Relaxed structures: Y3Cu2Ga7

One point defect at a time was put into Y3Cu2Ga7: Cu vacancy; Ga vacancy (7-fold site). The perfect cell has 36 atoms. Its lattice was held, and the atoms relaxed.

Y3Cu2Ga7 (C2/m), relaxed in r2SCAN:
{"group": "C2/m", "cell": {"a": 9.392, "b": 5.422, "c": 8.913, "beta": 110.56}, "sites": [["Cu", "4i", 0.1633, 0.5, 0.9899], ["Ga", "2d", 0, 0.5, 0.5], ["Ga", "4i", 0.0842, 0.5, 0.2377], ["Ga", "8j", 0.1732, 0.2427, 0.7624], ["Y", "2a", 0, 0, 0], ["Y", "4i", 0.1418, 0, 0.4253]]}

A neutral Cu vacancy in Y3Cu2Ga7 (C2/m), 36-atom cell, relaxed in r2SCAN:
35
Lattice="-2.7112 -1.5653 -8.345 -8.1336 4.6959 0 8.1336 4.6959 0" pbc="T T T"
Cu -2.707 1.569 -8.252
Y 0.018 3.123 -8.342
Y -5.42 3.15 -8.342
Cu 0.005 6.263 -8.252
Ga 1.37 0.791 -6.467
Ga 2.711 3.118 -6.471
Ga -4.078 5.485 -6.471
Ga -4.111 0.751 -6.355
Ga -1.303 0.766 -6.353
Ga -8.122 3.185 -6.353
Ga -1.405 5.456 -6.355
Ga -2.72 3.181 -6.344
Ga 1.395 5.446 -6.344
Y 0.025 3.116 -4.807
Y 5.396 3.116 -4.828
Y -5.423 3.16 -4.807
Ga 2.732 1.577 -4.173
Ga -2.712 1.54 -4.14
Ga -0.023 6.273 -4.14
Y -0.019 -0.011 -3.543
Y -2.708 4.712 -3.542
Y 2.727 4.691 -3.542
Ga -4.101 2.392 -1.982
Ga -1.319 2.388 -1.981
Ga 1.305 2.354 -1.988
Ga -5.442 4.649 -1.988
Ga 0.021 4.644 -1.982
Ga 1.409 7.055 -1.981
Ga 4.115 2.376 -1.92
Ga 5.419 4.634 -1.909
Ga -1.41 7.072 -1.909
Cu -2.715 1.595 -0.081
Cu 2.685 1.55 -0.083
Cu 0.024 6.243 -0.081
Y 8.113 4.684 -0.008

A neutral Cu vacancy in Y3Cu2Ga7 (C2/m), 36-atom cell, relaxed in PBEsol (doubtful: it relaxed to a cell whose proportions differ from the given one's by over 8%):
35
Lattice="-2.6922 -1.5543 -8.2872 -8.0766 4.663 0 8.0766 4.663 0" pbc="T T T"
Y -5.383 3.128 -8.285
Y 0.017 3.101 -8.285
Cu -2.687 1.558 -8.198
Cu 0.006 6.22 -8.198
Ga 1.363 0.787 -6.435
Ga 2.692 3.094 -6.441
Ga -4.051 5.447 -6.441
Ga -4.08 0.744 -6.303
Ga -1.294 0.762 -6.301
Ga -8.064 3.162 -6.301
Ga -2.702 3.157 -6.289
Ga -1.396 5.42 -6.303
Ga 1.383 5.407 -6.289
Y -5.385 3.139 -4.774
Y 0.027 3.093 -4.774
Y 5.356 3.093 -4.792
Ga 2.714 1.567 -4.156
Ga -2.693 1.524 -4.109
Ga -0.026 6.232 -4.109
Y -0.02 -0.012 -3.516
Y -2.688 4.681 -3.514
Y 2.71 4.657 -3.514
Ga 1.299 2.339 -1.985
Ga -4.074 2.374 -1.977
Ga -1.309 2.368 -1.974
Ga -5.401 4.618 -1.985
Ga 0.019 4.611 -1.977
Ga 1.396 7.009 -1.974
Ga 4.085 2.359 -1.9
Ga 5.381 4.601 -1.883
Ga -1.401 7.023 -1.883
Cu 2.649 1.529 -0.08
Cu -2.698 1.606 -0.076
Cu 0.042 6.186 -0.076
Y 8.058 4.652 -0.007

A neutral Ga vacancy (7-fold site) in Y3Cu2Ga7 (C2/m), 36-atom cell, relaxed in r2SCAN:
35
Lattice="-2.7112 -1.5653 -8.345 -8.1336 4.6959 0 8.1336 4.6959 0" pbc="T T T"
Y -2.688 -1.537 -8.336
Cu -2.72 1.566 -8.261
Y -5.432 3.1 -8.333
Cu -5.373 6.235 -8.294
Cu 0.019 6.257 -8.261
Ga -4.125 0.763 -6.366
Ga -1.317 0.763 -6.368
Ga 1.317 0.777 -6.374
Ga -8.124 3.184 -6.37
Ga -2.717 3.177 -6.366
Ga 2.682 3.177 -6.381
Ga -4.033 5.457 -6.395
Ga -1.396 5.451 -6.38
Ga 1.365 5.474 -6.294
Y -5.432 3.135 -4.792
Y -0.005 3.132 -4.801
Y 5.403 3.147 -4.835
Ga -2.717 1.561 -4.16
Ga 2.716 1.572 -4.167
Ga -0.121 6.331 -4.072
Y -8.121 4.699 -3.567
Y -2.706 4.686 -3.577
Y 2.728 4.681 -3.55
Ga -4.136 2.298 -1.985
Ga -1.304 2.367 -1.972
Ga 1.36 2.433 -1.976
Ga 5.551 4.549 -1.967
Ga -5.413 4.635 -1.977
Ga -0.041 4.708 -1.973
Ga -3.871 7.015 -1.975
Ga 1.329 7.068 -1.968
Cu -2.734 1.553 -0.084
Cu -5.394 6.269 -0.1
Cu -0.081 6.305 -0.111
Y 2.701 4.696 -0.007

A neutral Ga vacancy (7-fold site) in Y3Cu2Ga7 (C2/m), 36-atom cell, relaxed in PBEsol (doubtful: it relaxed to a cell whose proportions differ from the given one's by over 8%):
35
Lattice="-2.6922 -1.5543 -8.2872 -8.0766 4.663 0 8.0766 4.663 0" pbc="T T T"
Y -2.663 -1.519 -8.278
Y -5.397 3.069 -8.275
Cu -2.703 1.558 -8.209
Cu -5.315 6.178 -8.24
Cu 0.02 6.212 -8.206
Ga -4.096 0.757 -6.319
Ga -1.306 0.76 -6.322
Ga 1.312 0.773 -6.324
Ga -8.068 3.161 -6.319
Ga -2.699 3.156 -6.322
Ga 2.664 3.15 -6.334
Ga -4.006 5.419 -6.324
Ga -1.388 5.414 -6.335
Ga 1.355 5.433 -6.241
Y -5.395 3.11 -4.759
Y -0.005 3.112 -4.771
Y 5.365 3.126 -4.803
Ga -2.698 1.545 -4.132
Ga 2.699 1.566 -4.132
Ga -0.131 6.293 -4.042
Y -2.689 4.645 -3.555
Y 2.708 4.648 -3.521
Y -8.058 4.672 -3.546
Ga -4.11 2.277 -1.977
Ga -1.295 2.345 -1.964
Ga 1.353 2.419 -1.964
Ga 5.531 4.507 -1.961
Ga -5.371 4.604 -1.968
Ga -0.049 4.679 -1.961
Ga -3.823 6.954 -1.971
Ga 1.31 7.024 -1.954
Cu -5.342 6.232 -0.099
Cu 5.358 6.195 -0.084
Cu -0.127 6.287 -0.117
Y 2.675 4.667 -0.007
